Relaxed structures: Li2NiO6I

In Li2NiO6I, one Ni atom in 4 was replaced by Co, Cu or Pt. All runs used one cell of 40 atoms, in which the atoms and the lattice relaxed.

Co substituting for Ni in Li2NiO6I (R3), 1 in 4, spin-polarized, relaxed in PBEsol (doubtful):
{"group": "R3", "cell": {"a": 10.003, "c": 13.081}, "sites": [["Co", "3a", 0, 0, 0.2048], ["I", "3a", 0, 0, 0.704], ["I", "9b", 0.166, 0.8326, 0.0374], ["Li", "3a", 0, 0, 0.491], ["Li", "3a", 0, 0, 0.9952], ["Li", "9b", 0.0014, 0.5004, 0.4903], ["Li", "9b", 0.1667, 0.8332, 0.3312], ["Ni", "9b", 0.0005, 0.4999, 0.2056], ["O", "9b", 0.0047, 0.3165, 0.4448], ["O", "9b", 0.0066, 0.8176, 0.4458], ["O", "9b", 0.0075, 0.6892, 0.9478], ["O", "9b", 0.0095, 0.1914, 0.946], ["O", "9b", 0.0136, 0.8553, 0.1127], ["O", "9b", 0.0147, 0.1593, 0.6137], ["O", "9b", 0.1693, 0.0204, 0.2793], ["O", "9b", 0.173, 0.1503, 0.7791]]}

Cu substituting for Ni in Li2NiO6I (R3), 1 in 4, spin-polarized, relaxed in r2SCAN:
{"group": "R3", "cell": {"a": 10.001, "c": 13.169}, "sites": [["Cu", "3a", 0, 0, 0.2087], ["I", "3a", 0, 0, 0.7029], ["I", "9b", 0.0013, 0.5008, 0.7033], ["Li", "3a", 0, 0, 0.0011], ["Li", "3a", 0, 0, 0.4897], ["Li", "9b", 0.0007, 0.5004, 0.4906], ["Li", "9b", 0.1669, 0.3341, 0.3305], ["Ni", "9b", 0.0005, 0.5001, 0.2053], ["O", "9b", 0.0017, 0.816, 0.4401], ["O", "9b", 0.0057, 0.3163, 0.4462], ["O", "9b", 0.0058, 0.688, 0.9456], ["O", "9b", 0.0091, 0.1885, 0.9524], ["O", "9b", 0.0136, 0.1567, 0.6143], ["O", "9b", 0.0185, 0.851, 0.1128], ["O", "9b", 0.1687, 0.1487, 0.778], ["O", "9b", 0.1766, 0.484, 0.9455]]}

Pt substituting for Ni in Li2NiO6I (R3), 1 in 4, spin-polarized, relaxed in PBEsol (doubtful):
{"group": "R3", "cell": {"a": 10.082, "c": 13.22}, "sites": [["I", "3a", 0, 0, 0.7036], ["I", "9b", 0.1666, 0.8321, 0.0368], ["Li", "3a", 0, 0, 0.4919], ["Li", "3a", 0, 0, 0.9794], ["Li", "9b", 0.0122, 0.5045, 0.4896], ["Li", "9b", 0.1678, 0.8295, 0.335], ["Ni", "9b", 0.0011, 0.5005, 0.2067], ["O", "9b", 0.0038, 0.8163, 0.4456], ["O", "9b", 0.005, 0.8452, 0.109], ["O", "9b", 0.0115, 0.6898, 0.948], ["O", "9b", 0.0118, 0.1934, 0.9462], ["O", "9b", 0.0173, 0.1599, 0.6154], ["O", "9b", 0.0196, 0.3529, 0.1126], ["O", "9b", 0.1724, 0.013, 0.282], ["O", "9b", 0.1729, 0.1462, 0.7796], ["Pt", "3a", 0, 0, 0.2017]]}
